Relaxed structures: BaNpP2O8

One point defect at a time was put into BaNpP2O8: O vacancy (site 4 of 4); Ba vacancy. The perfect cell has 48 atoms. In each cell the atoms and the lattice relaxed.

BaNpP2O8 (C2/c), spin-polarized, relaxed in PBEsol:
{"group": "C2/c", "cell": {"a": 12.508, "b": 5.384, "c": 9.448, "beta": 101.83}, "sites": [["Ba", "4d", 0.25, 0.25, 0.5], ["Np", "4e", 0, 0.1839, 0.75], ["O", "8f", 0.0337, 0.1843, 0.4089], ["O", "8f", 0.1092, 0.4816, 0.6826], ["O", "8f", 0.1217, 0.2823, 0.9607], ["O", "8f", 0.1516, 0.0503, 0.2009], ["P", "8f", 0.0869, 0.2616, 0.109]]}

A neutral O vacancy (site 4 of 4) in BaNpP2O8 (C2/c), 48-atom cell, spin-polarized, relaxed in PBEsol:
47
Lattice="-6.2665 2.6992 -0.0222 6.2335 8.0194 0.0431 -4.2357 -2.6846 -9.2534" pbc="T T T"
Ba -7.405 3.971 -9.228
O -5.864 1.167 -8.904
O 0.354 3.802 -8.884
O -4.877 -1.722 -8.429
O -4.858 3.677 -8.397
P -3.388 4.103 -8.22
P -3.367 -1.386 -8.14
O -3.298 0.099 -7.567
O -3.263 5.498 -7.556
O -2.757 2.971 -7.364
Np -4.745 1.678 -6.947
Np 1.444 4.363 -6.934
O -6.756 2.945 -6.484
O -0.522 5.596 -6.452
O -6.337 0.109 -6.368
O -0.008 2.765 -6.29
P -6.126 4.079 -5.628
P 0.102 6.761 -5.63
O -4.65 3.678 -5.471
O 1.592 6.381 -5.492
O -3.63 1.188 -4.972
O -3.646 6.581 -5.002
Ba -2.127 4.017 -4.62
Ba -2.111 -1.29 -4.537
O -0.582 1.49 -4.235
O -0.594 6.868 -4.244
O -5.841 1.701 -3.781
O 0.41 4.369 -3.782
P -4.368 1.298 -3.612
P 1.888 3.969 -3.613
O -4.235 5.288 -2.95
O 2.014 7.941 -2.875
O -3.745 2.431 -2.746
O 2.495 5.109 -2.746
Np -5.726 3.696 -2.28
Np 0.488 6.338 -2.292
O -1.482 -0.276 -1.879
O -1.5 5.082 -1.873
O -1.004 2.569 -1.689
O -1.034 7.926 -1.698
P -0.88 3.951 -1.006
P -0.908 9.296 -0.999
O 0.592 4.368 -0.828
O 0.561 9.706 -0.789
O -4.691 4.169 -0.34
O 1.576 6.888 -0.337
Ba -3.099 1.285 -0.143

A neutral Ba vacancy in BaNpP2O8 (C2/c), 48-atom cell, spin-polarized, relaxed in PBEsol:
{"group": "P-1", "cell": {"a": 6.822, "b": 10.206, "c": 10.491, "alpha": 63.5, "beta": 74.18, "gamma": 75.27}, "sites": [["Ba", "1c", 0, 0.5, 0], ["Ba", "1d", 0.5, 0, 0], ["Ba", "1h", 0.5, 0.5, 0.5], ["Np", "2i", 0.0287, 0.2122, 0.7436], ["Np", "2i", 0.4615, 0.2797, 0.2529], ["O", "2i", 0.0462, 0.2227, 0.9543], ["O", "2i", 0.0759, 0.4444, 0.6849], ["O", "2i", 0.094, 0.6779, 0.465], ["O", "2i", 0.1012, 0.3126, 0.2889], ["O", "2i", 0.104, 0.0009, 0.1892], ["O", "2i", 0.1934, 0.9748, 0.9066], ["O", "2i", 0.1956, 0.7756, 0.8229], ["O", "2i", 0.2323, 0.1004, 0.5975], ["O", "2i", 0.257, 0.4051, 0.4079], ["O", "2i", 0.3119, 0.7195, 0.1855], ["O", "2i", 0.3155, 0.5271, 0.0915], ["O", "2i", 0.398, 0.5033, 0.7959], ["O", "2i", 0.4027, 0.2025, 0.7008], ["O", "2i", 0.4232, 0.8147, 0.5414], ["O", "2i", 0.4372, 0.049, 0.3105], ["O", "2i", 0.4373, 0.281, 0.0364], ["P", "2i", 0.0454, 0.3984, 0.3868], ["P", "2i", 0.0616, 0.88, 0.8947], ["P", "2i", 0.4464, 0.6166, 0.111], ["P", "2i", 0.449, 0.108, 0.611]]}
